Computed properties of MgBi2HfO6 (R3)

MgBi2HfO6 was built from MgBi2TiO6 (R3) by replacing Ti by Hf.

How was it computed?
LDA: plane-wave DFT (VASP), gave the structure
HSE03: hybrid DFT (VASP), at the LDA geometry
MACE-MPA-0: machine-learned potential, relaxed for itself
r2SCAN: meta-GGA DFT (VASP), at the LDA geometry

Computing times, on virtual CPUs of a shared server
Method | k-points | One run
LDA (VASP) | 6×6×6 | 4.2 min on 1 CPU
r2SCAN (VASP) | 6×6×6 | 15 min on 2 CPUs
HSE03 (VASP) | 3×3×3 | 12 min on 4 CPUs
MACE-MPA-0 | n/a | under 1 s on 1 CPU
One run is the wall time to compute the 10-atom cell from scratch, at fixed geometry with those k-points, plus any analysis of its bands, orbitals and charges, which differs between methods.

The HSE03 k-mesh misses a band edge, which was reached by a step of 0.54 eV along the LDA bands. Spin-orbit coupling is left out of the properties listed below, though the crystal holds Bi.

Where are the atoms?
data_MgBi2HfO6
_symmetry_space_group_name_H-M 'R3'
_symmetry_Int_Tables_number 146
_cell_length_a 5.64
_cell_length_b 5.64
_cell_length_c 14.025
_cell_angle_alpha 90
_cell_angle_beta 90
_cell_angle_gamma 120
loop_
_atom_site_label
_atom_site_fract_x
_atom_site_fract_y
_atom_site_fract_z
O1 0.3535 0.2573 0.2203
O2 0.0263 0.4258 0.0545
Mg1 0 0 0.7871
Hf1 0 0 0.2861
Bi1 0 0 0.5066
Bi2 0 0 0.0088

Hf has 6 O at 2.01 to 2.13 Å; Mg has 6 O at 2.05 to 2.12 Å; Bi has 6 O at 2.29 to 2.46 Å.

What does the calculation predict?
Property | Method and value
Band gap (eV) | LDA gives 3.02, HSE03 gives 4.02, r2SCAN gives 3.52
Formation energy (eV/atom) | LDA gives −2.561, MACE-MPA-0 gives −2.351
Volume per atom (Å³) | LDA gives 12.88, MACE-MPA-0 gives 13.95
Bulk modulus (GPa) | MACE-MPA-0 gives 96
Harmonic-mean electron mass (m_e) | LDA gives 0.707

In LDA the gap is indirect; the valence edge is mainly O p; the conduction edge is mainly Bi p and O p.

What is known of its stability?
At 0 K, MACE-MPA-0 finds no imaginary vibration in a supercell of 80 atoms.